Relaxed structures: TaAs

In TaAs, one Ta atom in 18 was replaced by Ti, Zr or Nb. All runs used one cell of 36 atoms, in which the atoms and the lattice relaxed.

TaAs (I41md), relaxed in vdW-DF2 (VASP):
{"group": "I4_1md", "cell": {"a": 3.542, "c": 12.149}, "sites": [["As", "4a", 0, 0, 0.1672], ["Ta", "4a", 0, 0, 0.7501]]}

TaAs (I41md), relaxed in r2SCAN+D3(BJ)+SOC (our DFT code):
{"group": "I4_1md", "cell": {"a": 3.424, "c": 11.671}, "sites": [["As", "4a", 0, 0, 0.1674], ["Ta", "4a", 0, 0, 0.7499]]}

TaAs (I41md), relaxed in r2SCANh+SOC (our DFT code):
{"group": "I4_1md", "cell": {"a": 3.435, "c": 11.668}, "sites": [["As", "4a", 0, 0, 0.1674], ["Ta", "4a", 0, 0, 0.7499]]}

Ti substituting for Ta in TaAs (I41md), 1 in 18, relaxed in r2SCAN (our DFT code):
{"group": "Imm2", "cell": {"a": 10.31, "b": 10.325, "c": 11.723}, "sites": [["As", "2a", 0, 0, 0.8343], ["As", "2b", 0, 0.5, 0.0842], ["As", "4c", 0.1667, 0.5, 0.3344], ["As", "4c", 0.1668, 0, 0.5842], ["As", "4d", 0, 0.1669, 0.084], ["As", "4d", 0, 0.3345, 0.8317], ["As", "8e", 0.1663, 0.3348, 0.5845], ["As", "8e", 0.1669, 0.1663, 0.334], ["Ta", "2a", 0, 0, 0.4169], ["Ta", "4c", 0.1665, 0, 0.1667], ["Ta", "4c", 0.167, 0.5, 0.9172], ["Ta", "4d", 0, 0.1666, 0.6667], ["Ta", "4d", 0, 0.333, 0.4167], ["Ta", "8e", 0.1664, 0.1676, 0.9168], ["Ta", "8e", 0.167, 0.3331, 0.1665], ["Ti", "2b", 0, 0.5, 0.6657]]}

Ti substituting for Ta in TaAs (I41md), 1 in 18, relaxed in PBEsol (our DFT code):
{"group": "Imm2", "cell": {"a": 10.263, "b": 10.283, "c": 11.599}, "sites": [["As", "2a", 0, 0, 0.8345], ["As", "2b", 0, 0.5, 0.0846], ["As", "4c", 0.1668, 0, 0.5844], ["As", "4c", 0.1668, 0.5, 0.3346], ["As", "4d", 0, 0.1671, 0.0843], ["As", "4d", 0, 0.3348, 0.8316], ["As", "8e", 0.1659, 0.3352, 0.585], ["As", "8e", 0.1669, 0.1663, 0.3343], ["Ta", "2a", 0, 0, 0.4165], ["Ta", "4c", 0.1663, 0, 0.1664], ["Ta", "4c", 0.1668, 0.5, 0.9169], ["Ta", "4d", 0, 0.1665, 0.6663], ["Ta", "4d", 0, 0.333, 0.4164], ["Ta", "8e", 0.1663, 0.1676, 0.9165], ["Ta", "8e", 0.1671, 0.3331, 0.1663], ["Ti", "2b", 0, 0.5, 0.6655]]}

Ti substituting for Ta in TaAs (I41md), 1 in 18, relaxed in vdW-DF2 (VASP):
{"group": "Imm2", "cell": {"a": 10.628, "b": 10.635, "c": 12.117}, "sites": [["As", "2a", 0, 0, 0.3324], ["As", "2b", 0, 0.5, 0.5826], ["As", "4c", 0.1654, 0.5, 0.8351], ["As", "4c", 0.167, 0, 0.0828], ["As", "4d", 0, 0.1667, 0.5826], ["As", "4d", 0, 0.3332, 0.3324], ["As", "8e", 0.165, 0.3338, 0.0822], ["As", "8e", 0.1663, 0.1668, 0.8327], ["Ta", "2a", 0, 0, 0.7497], ["Ta", "4c", 0.1666, 0, 0.4999], ["Ta", "4c", 0.167, 0.5, 0.2498], ["Ta", "4d", 0, 0.1664, 0], ["Ta", "4d", 0, 0.333, 0.7493], ["Ta", "8e", 0.1669, 0.3328, 0.5002], ["Ta", "8e", 0.1677, 0.1663, 0.2496], ["Ti", "2b", 0, 0.5, 0.0009]]}

Ti substituting for Ta in TaAs (I41md), 1 in 18, relaxed in r2SCAN+D3(BJ)+SOC (our DFT code):
{"group": "Imm2", "cell": {"a": 10.269, "b": 10.272, "c": 11.653}, "sites": [["As", "2a", 0, 0, 0.3323], ["As", "2b", 0, 0.5, 0.5824], ["As", "4c", 0.1653, 0.5, 0.8351], ["As", "4c", 0.167, 0, 0.0826], ["As", "4d", 0, 0.1668, 0.5825], ["As", "4d", 0, 0.3333, 0.3322], ["As", "8e", 0.165, 0.3339, 0.082], ["As", "8e", 0.1663, 0.1669, 0.8325], ["Ta", "2a", 0, 0, 0.7499], ["Ta", "4c", 0.1665, 0, 0.5001], ["Ta", "4c", 0.167, 0.5, 0.25], ["Ta", "4d", 0, 0.1664, 0.0001], ["Ta", "4d", 0, 0.3331, 0.7496], ["Ta", "8e", 0.1669, 0.3329, 0.5002], ["Ta", "8e", 0.1676, 0.1663, 0.2499], ["Ti", "2b", 0, 0.5, 0.0011]]}

Ti substituting for Ta in TaAs (I41md), 1 in 18, relaxed in HSE06 (our DFT code):
{"group": "Imm2", "cell": {"a": 10.29, "b": 10.294, "c": 11.659}, "sites": [["As", "2a", 0, 0, 0.3322], ["As", "2b", 0, 0.5, 0.5825], ["As", "4c", 0.1653, 0.5, 0.8352], ["As", "4c", 0.167, 0, 0.0825], ["As", "4d", 0, 0.1669, 0.5826], ["As", "4d", 0, 0.3332, 0.3322], ["As", "8e", 0.165, 0.3339, 0.0819], ["As", "8e", 0.1664, 0.1668, 0.8324], ["Ta", "2a", 0, 0, 0.7499], ["Ta", "4c", 0.1664, 0, 0.5002], ["Ta", "4c", 0.1668, 0.5, 0.2499], ["Ta", "4d", 0, 0.1665, 0], ["Ta", "4d", 0, 0.333, 0.7497], ["Ta", "8e", 0.1669, 0.3329, 0.5003], ["Ta", "8e", 0.1676, 0.1664, 0.2498], ["Ti", "2b", 0, 0.5, 0.0014]]}

Zr substituting for Ta in TaAs (I41md), 1 in 18, relaxed in r2SCAN (our DFT code):
{"group": "Imm2", "cell": {"a": 10.332, "b": 10.364, "c": 11.765}, "sites": [["As", "2a", 0, 0, 0.8341], ["As", "2b", 0, 0.5, 0.0836], ["As", "4c", 0.1659, 0.5, 0.3348], ["As", "4c", 0.167, 0, 0.5842], ["As", "4d", 0, 0.1667, 0.0844], ["As", "4d", 0, 0.3309, 0.8356], ["As", "8e", 0.1673, 0.1661, 0.3335], ["As", "8e", 0.1691, 0.33, 0.5829], ["Ta", "2a", 0, 0, 0.4167], ["Ta", "4c", 0.167, 0.5, 0.9175], ["Ta", "4c", 0.1671, 0, 0.1661], ["Ta", "4d", 0, 0.166, 0.667], ["Ta", "4d", 0, 0.3319, 0.4159], ["Ta", "8e", 0.1658, 0.3342, 0.1668], ["Ta", "8e", 0.1662, 0.1666, 0.9168], ["Zr", "2b", 0, 0.5, 0.666]]}

Zr substituting for Ta in TaAs (I41md), 1 in 18, relaxed in PBEsol (our DFT code):
{"group": "Imm2", "cell": {"a": 10.278, "b": 10.327, "c": 11.639}, "sites": [["As", "2a", 0, 0, 0.8343], ["As", "2b", 0, 0.5, 0.0841], ["As", "4c", 0.1659, 0.5, 0.3352], ["As", "4c", 0.167, 0, 0.5846], ["As", "4d", 0, 0.1667, 0.0846], ["As", "4d", 0, 0.3313, 0.8356], ["As", "8e", 0.1674, 0.166, 0.3337], ["As", "8e", 0.1688, 0.3302, 0.5832], ["Ta", "2a", 0, 0, 0.4164], ["Ta", "4c", 0.1668, 0.5, 0.9172], ["Ta", "4c", 0.1671, 0, 0.1658], ["Ta", "4d", 0, 0.1662, 0.6667], ["Ta", "4d", 0, 0.3316, 0.4156], ["Ta", "8e", 0.1658, 0.3342, 0.1668], ["Ta", "8e", 0.1662, 0.1666, 0.9164], ["Zr", "2b", 0, 0.5, 0.6656]]}

Zr substituting for Ta in TaAs (I41md), 1 in 18, relaxed in vdW-DF2 (VASP):
{"group": "Imm2", "cell": {"a": 10.654, "b": 10.672, "c": 12.155}, "sites": [["As", "2a", 0, 0, 0.834], ["As", "2b", 0, 0.5, 0.0834], ["As", "4c", 0.1661, 0.5, 0.3346], ["As", "4c", 0.167, 0, 0.5841], ["As", "4d", 0, 0.1665, 0.0844], ["As", "4d", 0, 0.3308, 0.8353], ["As", "8e", 0.1672, 0.1662, 0.3335], ["As", "8e", 0.1691, 0.3304, 0.5829], ["Ta", "2a", 0, 0, 0.4168], ["Ta", "4c", 0.1669, 0.5, 0.9174], ["Ta", "4c", 0.1673, 0, 0.1664], ["Ta", "4d", 0, 0.166, 0.6668], ["Ta", "4d", 0, 0.3321, 0.416], ["Ta", "8e", 0.1658, 0.3342, 0.1668], ["Ta", "8e", 0.1662, 0.1667, 0.9171], ["Zr", "2b", 0, 0.5, 0.6662]]}

Zr substituting for Ta in TaAs (I41md), 1 in 18, relaxed in r2SCAN+D3(BJ)+SOC (our DFT code):
{"group": "Imm2", "cell": {"a": 10.292, "b": 10.309, "c": 11.698}, "sites": [["As", "2a", 0, 0, 0.8343], ["As", "2b", 0, 0.5, 0.0838], ["As", "4c", 0.1659, 0.5, 0.3349], ["As", "4c", 0.167, 0, 0.5843], ["As", "4d", 0, 0.1667, 0.0844], ["As", "4d", 0, 0.331, 0.8356], ["As", "8e", 0.1673, 0.1661, 0.3335], ["As", "8e", 0.169, 0.3301, 0.5829], ["Ta", "2a", 0, 0, 0.4167], ["Ta", "4c", 0.167, 0.5, 0.9174], ["Ta", "4c", 0.1671, 0, 0.166], ["Ta", "4d", 0, 0.1659, 0.6669], ["Ta", "4d", 0, 0.3318, 0.4158], ["Ta", "8e", 0.1658, 0.3342, 0.1668], ["Ta", "8e", 0.1663, 0.1666, 0.9168], ["Zr", "2b", 0, 0.5, 0.6659]]}

Zr substituting for Ta in TaAs (I41md), 1 in 18, relaxed in HSE06 (our DFT code):
{"group": "Imm2", "cell": {"a": 10.317, "b": 10.329, "c": 11.7}, "sites": [["As", "2a", 0, 0, 0.8344], ["As", "2b", 0, 0.5, 0.0837], ["As", "4c", 0.1659, 0.5, 0.3349], ["As", "4c", 0.1671, 0, 0.5843], ["As", "4d", 0, 0.1667, 0.0845], ["As", "4d", 0, 0.3311, 0.8355], ["As", "8e", 0.1672, 0.1661, 0.3336], ["As", "8e", 0.1689, 0.3302, 0.583], ["Ta", "2a", 0, 0, 0.4167], ["Ta", "4c", 0.167, 0.5, 0.9173], ["Ta", "4c", 0.1671, 0, 0.166], ["Ta", "4d", 0, 0.1658, 0.6668], ["Ta", "4d", 0, 0.3319, 0.4159], ["Ta", "8e", 0.1658, 0.3342, 0.1667], ["Ta", "8e", 0.1663, 0.1667, 0.9168], ["Zr", "2b", 0, 0.5, 0.6658]]}

Nb substituting for Ta in TaAs (I41md), 1 in 18, relaxed in r2SCAN (our DFT code):
{"group": "Imm2", "cell": {"a": 10.312, "b": 10.314, "c": 11.763}, "sites": [["As", "2a", 0, 0, 0.3329], ["As", "2b", 0, 0.5, 0.5825], ["As", "4c", 0.1668, 0.5, 0.8324], ["As", "4c", 0.1669, 0, 0.0828], ["As", "4d", 0, 0.1665, 0.5826], ["As", "4d", 0, 0.3335, 0.3326], ["As", "8e", 0.1665, 0.1669, 0.8329], ["As", "8e", 0.1667, 0.3332, 0.0828], ["Nb", "2b", 0, 0.5, 0.9999], ["Ta", "2a", 0, 0, 0.75], ["Ta", "4c", 0.1669, 0, 0.5], ["Ta", "4c", 0.1672, 0.5, 0.25], ["Ta", "4d", 0, 0.1663, 0.0003], ["Ta", "4d", 0, 0.3336, 0.7497], ["Ta", "8e", 0.1666, 0.3333, 0.4999], ["Ta", "8e", 0.1666, 0.1666, 0.2501]]}

Nb substituting for Ta in TaAs (I41md), 1 in 18, relaxed in PBEsol (our DFT code):
{"group": "Imm2", "cell": {"a": 10.267, "b": 10.272, "c": 11.64}, "sites": [["As", "2a", 0, 0, 0.3327], ["As", "2b", 0, 0.5, 0.5822], ["As", "4c", 0.1667, 0.5, 0.8323], ["As", "4c", 0.1669, 0, 0.0826], ["As", "4d", 0, 0.1665, 0.5824], ["As", "4d", 0, 0.3335, 0.3323], ["As", "8e", 0.1665, 0.1669, 0.8326], ["As", "8e", 0.1665, 0.3333, 0.0825], ["Nb", "2b", 0, 0.5, 0.0001], ["Ta", "2a", 0, 0, 0.7502], ["Ta", "4c", 0.167, 0, 0.5002], ["Ta", "4c", 0.1671, 0.5, 0.2502], ["Ta", "4d", 0, 0.1663, 0.0005], ["Ta", "4d", 0, 0.3335, 0.7499], ["Ta", "8e", 0.1666, 0.3332, 0.5001], ["Ta", "8e", 0.1666, 0.1666, 0.2503]]}

Nb substituting for Ta in TaAs (I41md), 1 in 18, relaxed in vdW-DF2 (VASP):
{"group": "Imm2", "cell": {"a": 10.626, "b": 10.63, "c": 12.152}, "sites": [["As", "2a", 0, 0, 0.333], ["As", "2b", 0, 0.5, 0.5825], ["As", "4c", 0.1667, 0.5, 0.8325], ["As", "4c", 0.1669, 0, 0.0829], ["As", "4d", 0, 0.1665, 0.5827], ["As", "4d", 0, 0.3335, 0.3326], ["As", "8e", 0.1664, 0.1669, 0.8329], ["As", "8e", 0.1666, 0.3331, 0.0829], ["Nb", "2b", 0, 0.5, 0.9998], ["Ta", "2a", 0, 0, 0.7499], ["Ta", "4c", 0.1671, 0, 0.4999], ["Ta", "4c", 0.1673, 0.5, 0.2499], ["Ta", "4d", 0, 0.1662, 0.0003], ["Ta", "4d", 0, 0.3336, 0.7496], ["Ta", "8e", 0.1666, 0.3332, 0.4998], ["Ta", "8e", 0.1666, 0.1666, 0.25]]}

Nb substituting for Ta in TaAs (I41md), 1 in 18, relaxed in r2SCAN+D3(BJ)+SOC (our DFT code):
{"group": "Imm2", "cell": {"a": 10.273, "b": 10.276, "c": 11.673}, "sites": [["As", "2a", 0, 0, 0.3328], ["As", "2b", 0, 0.5, 0.5824], ["As", "4c", 0.1667, 0.5, 0.8323], ["As", "4c", 0.1669, 0, 0.0828], ["As", "4d", 0, 0.1665, 0.5826], ["As", "4d", 0, 0.3335, 0.3325], ["As", "8e", 0.1665, 0.1669, 0.8328], ["As", "8e", 0.1667, 0.3332, 0.0827], ["Nb", "2b", 0, 0.5, 0], ["Ta", "2a", 0, 0, 0.7501], ["Ta", "4c", 0.1669, 0, 0.5001], ["Ta", "4c", 0.1672, 0.5, 0.2501], ["Ta", "4d", 0, 0.1663, 0.0004], ["Ta", "4d", 0, 0.3335, 0.7498], ["Ta", "8e", 0.1666, 0.3333, 0.5], ["Ta", "8e", 0.1666, 0.1666, 0.2501]]}

Nb substituting for Ta in TaAs (I41md), 1 in 18, relaxed in r2SCANh+SOC (our DFT code):
{"group": "Imm2", "cell": {"a": 10.303, "b": 10.311, "c": 11.67}, "sites": [["As", "2a", 0, 0, 0.3327], ["As", "2b", 0, 0.5, 0.5824], ["As", "4c", 0.1668, 0.5, 0.8324], ["As", "4c", 0.1669, 0, 0.0828], ["As", "4d", 0, 0.1666, 0.5826], ["As", "4d", 0, 0.3335, 0.3325], ["As", "8e", 0.1665, 0.1668, 0.8327], ["As", "8e", 0.1666, 0.3332, 0.0827], ["Nb", "2b", 0, 0.5, 0], ["Ta", "2a", 0, 0, 0.7501], ["Ta", "4c", 0.1669, 0, 0.5001], ["Ta", "4c", 0.1671, 0.5, 0.2501], ["Ta", "4d", 0, 0.1663, 0.0004], ["Ta", "4d", 0, 0.3336, 0.7498], ["Ta", "8e", 0.1666, 0.3332, 0.5], ["Ta", "8e", 0.1666, 0.1666, 0.2501]]}

Nb substituting for Ta in TaAs (I41md), 1 in 18, relaxed in HSE06 (our DFT code):
{"group": "Imm2", "cell": {"a": 10.302, "b": 10.31, "c": 11.645}, "sites": [["As", "2a", 0, 0, 0.3327], ["As", "2b", 0, 0.5, 0.5823], ["As", "4c", 0.1666, 0.5, 0.8324], ["As", "4c", 0.1669, 0, 0.0827], ["As", "4d", 0, 0.1665, 0.5825], ["As", "4d", 0, 0.3334, 0.3324], ["As", "8e", 0.1664, 0.3333, 0.0825], ["As", "8e", 0.1665, 0.1668, 0.8326], ["Nb", "2b", 0, 0.5, 0], ["Ta", "2a", 0, 0, 0.7502], ["Ta", "4c", 0.167, 0, 0.5002], ["Ta", "4c", 0.1671, 0.5, 0.2502], ["Ta", "4d", 0, 0.1662, 0.0005], ["Ta", "4d", 0, 0.3336, 0.75], ["Ta", "8e", 0.1667, 0.3332, 0.5001], ["Ta", "8e", 0.1667, 0.1666, 0.2502]]}
